Hexagonal PtCo4In from first principles

This crystal was built from PdNi4In (P-6m2; itself made from Ni2In by substitution) by replacing Pd by Pt, then replacing Ni by Co.

Structure relaxed by PBEsol in the program VASP. Also run on that structure: r2SCAN (VASP). Relaxed separately: the machine-learned potential MACE-MPA-0.

Computing times, on virtual CPUs of a shared Intel Xeon server
Method | k-points | One run
PBEsol (VASP) | 11×11×8 | not given
OFR2 (VASP) | 11×11×8 | not given
r2SCAN (VASP) | 11×11×8 | not given
MACE-MPA-0 | n/a | under 1 s on 1 CPU
PBEsol+DMFT (w2dynamics) | 16×16×12 | 18 min on 8 CPUs
One run is the wall time to compute the 6-atom cell from scratch, at fixed geometry with those k-points, plus any analysis of its bands, orbitals and charges, which differs between methods. DMFT's k-points and times are for primitive cells, which can have fewer atoms, and one run covers its bands and all the iterations of its loop.

A machine-learned potential finds that this structure, once disturbed, distorts and gains at least 166 meV per atom. The density of states is a broadened average over interpolated bands, and can be 20% or more from the value at the Fermi level itself. Bulk PtCo4In was computed with parallel spins. At its relaxed geometry under PBEsol, one antiparallel start ends about 50 meV per magnetic atom higher, and no other order was tried.

The crystal is hexagonal (P-6m2). Its primitive cell in POSCAR format:
PtCo4In
1.0
4.1949 0 0
-2.0974 3.6329 0
0 0 5.0828
Co Pt In
4 1 1
Direct
0 0 0.2322
0 0 0.7678
0.6667 0.3333 0.5
0.3333 0.6667 0
0.6667 0.3333 0
0.3333 0.6667 0.5

At 0 K, MACE-MPA-0 finds it unstable, with imaginary vibration at the zone centre (down to 73i cm⁻¹). In PBEsol it is unstable against its elements.

Property | PBEsol | MACE-MPA-0 | r2SCAN
Formation energy (eV/atom) | 0.211 | 0.207 | n/a
Spin moment per atom (μB) | 1.02 | n/a | 1.21
Volume per atom (Å³) | 12.91 | 13.44 | n/a
Bulk modulus (GPa) | n/a | 181 | n/a
Density of states at E_F (states/eV per atom) | 1.29 | n/a | 1.27

It has no band gap in PBEsol, and the states at the Fermi level are mainly Co d. Dynamical mean-field theory (PBEsol+DMFT in w2dynamics; U = 7.3 eV and J = 0.88 eV on Co d) describes the paramagnet at 600 K. Such results depend on U and J. The paramagnet is a metal whose quasiparticles are damped, so its mass enhancement is rough. It has a mass enhancement of 2.6 and unscreened d moments of up to 1.0 μB.